Trigonal OsAs6O12 from first principles

OsAs6O12 was modelled from RuBi6O12 (R-3) by replacing Ru by Os, then replacing Bi by As.

We optimised the atoms and lattice with plane-wave r2SCAN+D3(BJ) in VASP, keeping the symmetry. For comparison we relaxed it with rev-vdW-DF2 (VASP) and optPBE-vdW (VASP).

Computing times, on virtual CPUs of a shared AMD EPYC server
Method | k-points | One run
r2SCAN+D3(BJ) (VASP) | 5×5×5 | 4.2 min on 12 CPUs
rev-vdW-DF2 (VASP) | 5×5×5 | 3.8 min on 12 CPUs
optPBE-vdW (VASP) | 5×5×5 | 3.4 min on 12 CPUs
HSE06+D3(BJ) (VASP) | 3×3×3 | 26 min on 16 CPUs
One run is the wall time to compute the 19-atom cell from scratch, at fixed geometry with those k-points, plus any analysis of its bands, orbitals and charges, which differs between methods.

r2SCAN+D3(BJ) tends to overstate a metal's moments. optPBE-vdW is a nonlocal van der Waals functional whose exchange was fitted to molecular dimers. The density of states is a broadened average over interpolated bands, and can be 20% or more from the value at the Fermi level itself. The spins were started parallel, and another order may lie lower.

Trigonal, R-3 (No. 148, hexagonal axes), with a = 10.137 Å, c = 9.066 Å
O 18f (0.1359, 0.1726, 0.359), 18f (0.1754, 0.0426, 0.118)
Os 3a (0, 0, 0)
As 18f (0.2047, 0.0439, 0.315)

Property | r2SCAN+D3(BJ) | rev-vdW-DF2 | optPBE-vdW
Formation energy (eV/atom) | −1.221 | −1.238 | n/a
Spin moment per atom (μB) | 0.11 | 0.10 | 0.11
Volume per atom (Å³) | 14.15 | 14.02 | 14.86
Density of states within 0.4 eV of E_F (states/eV per atom) | 0.16 | 0.23 | 0.22

It has no band gap in r2SCAN+D3(BJ), and the states at the Fermi level are mainly Os d and O p.